Relaxed structures: SbNbS4

Biaxial strain was applied to SbNbS4 in the (0001) plane. Positive strain is tensile. Indices refer to the conventional cell of the ordered crystal (P-6m2). The atoms and the rest of the lattice relaxed, so that the only stress is the imposed one.

SbNbS4 (P-6m2), -1% biaxial strain in the (0001) plane, relaxed in PBE+D3(BJ):
{"group": "P-6m2", "cell": {"a": 3.384, "c": 12.061}, "sites": [["Nb", "1f", "2/3", "1/3", 0.5], ["S", "2h", "1/3", "2/3", 0.3725], ["S", "2i", "2/3", "1/3", 0.1445], ["Sb", "1c", "1/3", "2/3", 0]]}

SbNbS4 (P-6m2), +1% biaxial strain in the (0001) plane, relaxed in PBE+D3(BJ):
{"group": "P-6m2", "cell": {"a": 3.453, "c": 11.9}, "sites": [["Nb", "1f", "2/3", "1/3", 0.5], ["S", "2h", "1/3", "2/3", 0.3727], ["S", "2i", "2/3", "1/3", 0.1451], ["Sb", "1c", "1/3", "2/3", 0]]}

SbNbS4 (P-6m2), +2% biaxial strain in the (0001) plane, relaxed in PBE+D3(BJ):
{"group": "P-6m2", "cell": {"a": 3.487, "c": 11.804}, "sites": [["Nb", "1f", "2/3", "1/3", 0.5], ["S", "2h", "1/3", "2/3", 0.3727], ["S", "2i", "2/3", "1/3", 0.1456], ["Sb", "1c", "1/3", "2/3", 0]]}

SbNbS4 (P-6m2), +2% biaxial strain in the (0001) plane, other dimensions held, relaxed in PBE+D3(BJ):
{"group": "P-6m2", "cell": {"a": 3.487, "c": 11.989}, "sites": [["Nb", "1f", "2/3", "1/3", 0.5], ["S", "2h", "1/3", "2/3", 0.3743], ["S", "2i", "2/3", "1/3", 0.1436], ["Sb", "1c", "1/3", "2/3", 0]]}
